Sc2AuAg3 (P4mm)

The starting structure is a calculated one from the Open Quantum Materials Database.

Our DFT code relaxed the cell in r2SCAN, with our DFT code's soft PAW datasets, plane waves to 500 eV, Gaussian smearing of 0.1 eV. That geometry also served for the hybrid HSE06 (our DFT code). A copy was also relaxed with PBEsol (our DFT code) and the machine-learned potential PET-OMat-S.

Computing times, on virtual CPUs of a shared AMD EPYC server
Method | k-points | One run
r2SCAN (our DFT code) | 10×10×4 | 74 s on 1 CPU
r2SCAN (GPAW) | 10×10×4 | not given
PBEsol (our DFT code) | 10×10×4 | 45 s on 1 CPU
mBEEF (VASP) | 10×10×4 | not given
r2SCAN+rVV10 (our DFT code) | 10×10×4 | 2.2 min on 1 CPU
HSEsol (VASP) | 6×6×2 | not given
HSE06 (our DFT code) | 10×10×4 | 1.7 min on 6 CPUs
PET-OMat-S | n/a | under 1 s on 1 CPU
One run is the wall time to compute the 6-atom cell from scratch, at fixed geometry with those k-points, plus any analysis of its bands, orbitals and charges, which differs between methods.

HSE06 tends to make a metal's bands too wide and its moments too large, so a GGA is often nearer to measurement. The density of states is a broadened average over interpolated bands, and can be 20% or more from the value at the Fermi level itself.

{"space_group": "P4mm (No. 99)", "abc_angstrom": [3.537, 3.537, 8.862], "angles": [90, 90, 90], "sites": [["Sc", "1a", 0, 0, 0.0013], ["Sc", "1b", 0.5, 0.5, 0.4913], ["Ag", "1a", 0, 0, 0.3299], ["Ag", "1a", 0, 0, 0.6619], ["Ag", "1b", 0.5, 0.5, 0.8242], ["Au", "1b", 0.5, 0.5, 0.1551]]}

Property | r2SCAN | HSE06 | PBEsol | PET-OMat-S
Formation energy (eV/atom) | −0.469 | n/a | −0.484 | −0.459
Volume per atom (Å³) | 18.48 | n/a | 17.96 | 18.90
Bulk modulus (GPa) | n/a | n/a | 112 | 93
Density of states at E_F (states/eV per atom) | 0.37 | 0.30 | 0.39 | n/a
Shear modulus (GPa) | n/a | n/a | 44 | 39
Highest phonon at Γ (cm⁻¹) | n/a | n/a | 229 | 217

It has no band gap in r2SCAN. It has none in HSE06 either.

At 0 K, PBEsol finds no imaginary vibration at the zone centre.